Monoclinic ZrPtGe2Si2 from first principles

ZrPtGe2Si2 was built from TiNiGe2Si2 (C2; itself made from TiSi2 by substitution) by replacing Ti by Zr, then replacing Ni by Pt.

Method
The DFT code relaxed the cell in PBEsol, with the DFT code's soft PAW datasets, plane waves to 420 eV, Gaussian smearing of 0.1 eV. A copy was also relaxed with the machine-learned potential MACE-MPA-0 and r2SCAN+rVV10.

Computing times, on virtual CPUs of a shared Intel Xeon (Granite Rapids) server
Method | k-points | One run
PBEsol | 10×10×9 | 2.9 min on 2 CPUs
r2SCAN+rVV10 | 10×10×9 | 1.8 min on 2 CPUs
MACE-MPA-0 | n/a | under 1 s on 1 CPU
One run is the wall time to compute the 6-atom cell from scratch, at fixed geometry with those k-points, plus any analysis of its bands, orbitals and charges, which differs between methods.

A machine-learned potential finds that this structure, once disturbed, distorts and gains at least 73 meV per atom. The density of states is a broadened average over interpolated bands, and can be 20% or more from the value at the Fermi level itself.

Structure
The crystal is monoclinic (C2). Its primitive cell in JSON:
{"lattice_angstrom": [[2.5733, -4.0644, 0.0194], [2.5733, 4.0644, 0.0194], [-2.5394, 0.0, 4.613]], "species": ["Si", "Si", "Zr", "Pt", "Ge", "Ge"], "fractional": [[0.1764, 0.8236, 0.0], [0.4105, 0.5895, 0.5], [0.7459, 0.2541, 0.5], [0.489, 0.511, 0.0], [0.8387, 0.1613, 0.0], [0.0894, 0.9106, 0.5]]}

Properties
Property | PBEsol | MACE-MPA-0 | r2SCAN+rVV10
Formation energy (eV/atom) | −0.285 | −0.235 | −0.142
Volume per atom (Å³) | 16.15 | 16.68 | 16.38
Density of states at E_F (states/eV per atom) | 0.51 | n/a | 0.48

It has no band gap in PBEsol.

Stability
At 0 K, MACE-MPA-0 finds it unstable, with imaginary vibration at the zone centre (down to 64i cm⁻¹).